Relaxed structures: TiTa2VSi8

One point defect at a time was put into TiTa2VSi8: Ti-on-Si antisite (next to 2 Si, 4 Ta and 2 V); Ta vacancy; H interstitial. The perfect cell has 36 atoms. Its lattice was held, and the atoms relaxed.

TiTa2VSi8 (C2), relaxed in r2SCAN:
{"group": "C2", "cell": {"a": 3.503, "b": 13.693, "c": 7.105, "beta": 90.0}, "sites": [["Si", "2a", 0, 0.4482, 0], ["Si", "2a", 0, 0.7468, 0], ["Si", "2b", 0, 0.4472, 0.5], ["Si", "2b", 0, 0.7442, 0.5], ["Si", "4c", 0.0001, 0.5652, 0.2552], ["Si", "4c", 0.0001, 0.244, 0.2511], ["Ta", "4c", 0.0003, 0.891, 0.2528], ["Ti", "2a", 0, 0.1038, 0], ["V", "2b", 0, 0.1094, 0.5]]}

TiTa2VSi8 (C2), relaxed in PBEsol:
{"group": "C2", "cell": {"a": 3.501, "b": 13.503, "c": 7.11, "beta": 90.0}, "sites": [["Si", "2a", 0, 0.2531, 0], ["Si", "2a", 0, 0.5532, 0], ["Si", "2b", 0, 0.2561, 0.5], ["Si", "2b", 0, 0.5535, 0.5], ["Si", "4c", 0, 0.4327, 0.745], ["Si", "4c", 0.0001, 0.7564, 0.749], ["Ta", "4c", 0.0002, 0.1078, 0.7464], ["Ti", "2a", 0, 0.8975, 0], ["V", "2b", 0, 0.8927, 0.5]]}

A neutral Ti-on-Si antisite (next to 2 Si, 4 Ta and 2 V) in TiTa2VSi8 (C2), 36-atom cell, relaxed in r2SCAN:
36
Lattice="-7.1046 3.5033 0 0 -5.2549 -6.8466 0 -5.2549 6.8466" pbc="T T T"
Ti 0 -5.255 -5.455
Si -1.784 -5.246 -3.499
Si -7.085 -3.489 -3.473
Si -3.552 -3.503 -3.489
Si -0.019 -3.518 -3.473
Si -5.321 -1.761 -3.499
Ta -5.29 -3.499 -1.452
Ta -1.814 -3.508 -1.452
Ta -1.666 -6.921 -1.448
Ta -5.438 -0.085 -1.448
Si -3.554 -5.294 -0.691
Si -3.551 -1.713 -0.691
Si 0 -5.255 -0.643
Si -7.103 -5.209 -0.648
Si -0.001 -1.798 -0.648
Si -1.96 -8.757 0.666
Si -5.145 1.751 0.666
Si -5.304 -5.261 0.925
Si -1.806 -5.258 0.927
Si -5.298 -1.748 0.927
Si -1.801 -1.746 0.925
Ti -0.016 -7.013 1.431
Ti -7.089 0.007 1.431
V -3.547 -6.976 1.529
V -3.552 -3.503 1.515
V -3.558 -0.031 1.529
Si -1.784 -7.021 3.368
Si -3.549 -5.261 3.42
Si 0 -5.255 3.371
Si -5.338 -3.508 3.4
Si -1.767 -3.499 3.4
Si -3.556 -1.746 3.42
Si -5.321 0.014 3.368
Ta -1.663 -5.341 5.413
Ta -5.441 -1.666 5.413
Ti -3.552 -3.503 5.508

A neutral Ti-on-Si antisite (next to 2 Si, 4 Ta and 2 V) in TiTa2VSi8 (C2), 36-atom cell, relaxed in PBEsol:
36
Lattice="-7.1095 3.5008 0 0 -5.2512 -6.7515 0 -5.2512 6.7515" pbc="T T T"
Ti 0 -5.251 -5.394
Si -1.788 -5.251 -3.464
Si -3.555 -3.501 -3.498
Si -5.322 -1.751 -3.464
Si -7.087 -3.485 -3.428
Si -0.023 -3.516 -3.428
Ta -1.679 -6.916 -1.409
Ta -5.294 -3.495 -1.437
Ta -1.816 -3.506 -1.437
Ta -5.43 -0.085 -1.409
Si -0.01 -8.702 -0.654
Si -3.558 -5.274 -0.697
Si 0 -5.251 -0.669
Si -3.551 -1.727 -0.697
Si -7.1 1.7 -0.654
Si -1.983 -8.752 0.706
Si -5.127 1.751 0.706
Si -5.317 -5.235 0.929
Si -1.799 -5.228 0.926
Si -5.31 -1.774 0.926
Si -1.792 -1.767 0.929
Ti -0.03 -7.005 1.397
Ti -7.079 0.003 1.397
V -3.545 -6.891 1.478
V -3.555 -3.501 1.491
V -3.565 -0.111 1.478
Si -1.788 -7.009 3.316
Si 0 -5.251 3.33
Si -5.322 0.007 3.316
Si -3.548 -5.255 3.387
Si -5.35 -3.507 3.363
Si -1.759 -3.494 3.363
Si -3.562 -1.747 3.387
Ta -1.67 -5.338 5.363
Ti -3.555 -3.501 5.443
Ta -5.44 -1.663 5.363

A neutral Ta vacancy in TiTa2VSi8 (C2), 36-atom cell, relaxed in r2SCAN:
35
Lattice="-7.1046 3.5033 0 0 -5.2549 -6.8466 0 -5.2549 6.8466" pbc="T T T"
Ti -7.091 -1.754 -5.451
Si -1.789 -5.256 -3.522
Si -7.104 -3.506 -3.457
Si -3.555 -3.494 -3.502
Si -0.027 -3.502 -3.476
Si -5.342 -1.747 -3.502
Ta -1.806 -7.004 -1.474
Ta -1.796 -3.505 -1.473
Ta -5.357 0.007 -1.473
Ta -5.3 -3.494 -1.446
Si -3.483 -1.618 -0.852
Si -0.041 -8.841 -0.773
Si -0.079 -1.638 -0.77
Si -0.004 -5.268 -0.659
Si -3.556 -5.244 -0.67
Si -1.826 -8.767 0.81
Si -1.825 -1.744 0.819
Si -5.276 1.752 0.765
Si -1.805 -5.253 0.926
Si -5.33 -5.23 0.897
Si -5.243 -1.778 0.856
Ti -0.023 -6.992 1.44
Ti -7.097 -0.015 1.437
V -3.556 -6.965 1.51
V -3.537 -3.549 1.515
V -3.574 0.006 1.457
Si -5.326 -3.508 3.348
Si -3.541 -1.76 3.331
Si -5.301 -0.001 3.352
Si -1.788 -6.95 3.45
Si -3.52 -5.255 3.471
Si -0.013 -5.253 3.465
Si -1.779 -3.557 3.453
Ta -5.283 -1.767 5.383
Si -3.455 -3.668 5.984

A neutral Ta vacancy in TiTa2VSi8 (C2), 36-atom cell, relaxed in PBEsol:
35
Lattice="-7.1095 3.5008 0 0 -5.2512 -6.7515 0 -5.2512 6.7515" pbc="T T T"
Ti -7.099 -1.754 -5.388
Si -1.795 -5.251 -3.477
Si -3.558 -3.488 -3.456
Si -5.35 -1.744 -3.454
Si -7.108 -3.503 -3.41
Si -0.033 -3.5 -3.43
Ta -1.808 -6.997 -1.438
Ta -5.301 -3.489 -1.409
Ta -1.801 -3.504 -1.433
Ta -5.373 0.012 -1.434
Si -3.473 -1.6 -0.864
Si -0.053 -8.85 -0.797
Si -0.096 -1.619 -0.791
Si -0.003 -5.265 -0.669
Si -3.559 -5.241 -0.674
Si -1.829 -8.757 0.828
Si -1.831 -1.745 0.839
Si -5.281 1.758 0.772
Si -1.8 -5.252 0.933
Si -5.342 -5.229 0.9
Si -5.239 -1.782 0.868
Ti -0.028 -6.987 1.407
Ti -7.099 -0.014 1.406
V -3.579 0.017 1.413
V -3.558 -6.945 1.482
V -3.53 -3.575 1.488
Si -5.33 -3.509 3.294
Si -3.539 -1.762 3.273
Si -5.299 0.001 3.302
Si -1.786 -6.943 3.411
Si -3.527 -5.253 3.435
Si -0.007 -5.25 3.424
Si -1.775 -3.557 3.411
Ta -5.274 -1.772 5.321
Si -3.442 -3.68 5.874

A neutral H interstitial in TiTa2VSi8 (C2), 36-atom cell, relaxed in r2SCAN:
37
Lattice="-7.1046 3.5033 0 0 -5.2549 -6.8466 0 -5.2549 6.8466" pbc="T T T"
Ti -0.03 -5.275 -5.39
Si -1.795 -5.263 -3.472
Si -5.333 -1.782 -3.455
Si -0.015 -7.038 -3.436
Si -3.55 -3.511 -3.434
Si 0 -3.534 -3.42
Ta -1.811 -7.05 -1.496
Ta -5.31 -3.534 -1.448
Ta -1.79 -3.533 -1.44
Ta -5.309 -0.02 -1.444
Si -0.002 -8.787 -0.688
Si -3.549 -5.284 -0.665
Si -7.084 -1.786 -0.657
Si -3.553 -1.779 -0.683
Si -0.018 -1.768 -0.655
Si -5.309 -5.334 0.928
Si -1.785 -5.326 0.933
Si -1.785 -8.738 0.961
Si -5.216 -1.774 0.979
Si -1.886 -1.785 0.978
Si -5.332 1.765 0.963
Ti -7.076 -3.54 1.445
Ti -7.103 -0.032 1.449
V -3.555 -7.046 1.548
V -3.56 -3.707 1.508
V -3.545 0.144 1.514
Si -3.553 -1.764 3.121
Si -1.78 -3.568 3.339
Si -1.772 -7.033 3.389
Si -3.555 -5.303 3.403
Si -5.321 -3.566 3.353
Si -7.09 -1.785 3.406
Si -5.313 -0.003 3.36
H -3.553 -2.387 4.856
Ta -5.295 -1.793 5.348
Ta -1.797 -5.278 5.392
Si -3.555 -3.576 6.264

A neutral H interstitial in TiTa2VSi8 (C2), 36-atom cell, relaxed in PBEsol:
37
Lattice="-7.1095 3.5008 0 0 -5.2512 -6.7515 0 -5.2512 6.7515" pbc="T T T"
Ti -0.034 -5.271 -5.331
Si -0.019 -7.032 -3.386
Si -1.794 -5.258 -3.421
Si -3.551 -3.505 -3.386
Si -5.341 -1.781 -3.413
Si -7.108 -0.028 -3.373
Ta -1.827 -7.049 -1.459
Ta -5.31 -3.529 -1.413
Ta -1.794 -3.527 -1.405
Ta -5.311 -0.021 -1.409
Si -0.001 -8.781 -0.701
Si -3.551 -5.282 -0.669
Si -7.095 -1.786 -0.672
Si -3.555 -1.776 -0.691
Si -0.013 -1.766 -0.667
Si -5.316 -5.332 0.938
Si -1.784 -5.323 0.947
Si -1.776 -8.728 0.977
Si -5.224 -1.768 0.977
Si -1.885 -1.783 0.979
Si -5.344 1.761 0.988
Ti -7.073 -3.534 1.407
Ti -0.002 -3.533 1.413
V -3.558 -7.042 1.504
V -3.564 -3.702 1.463
V -3.542 0.149 1.477
Si -3.555 -1.755 3.069
Si -1.769 -7.025 3.334
Si -5.323 -3.56 3.305
Si -1.783 -3.564 3.292
Si -5.319 -0.001 3.313
Si -3.558 -5.299 3.353
Si -7.092 -1.782 3.361
H -3.556 -2.423 4.772
Ta -1.802 -5.274 5.333
Ta -5.285 -1.794 5.29
Si -3.559 -3.576 6.185
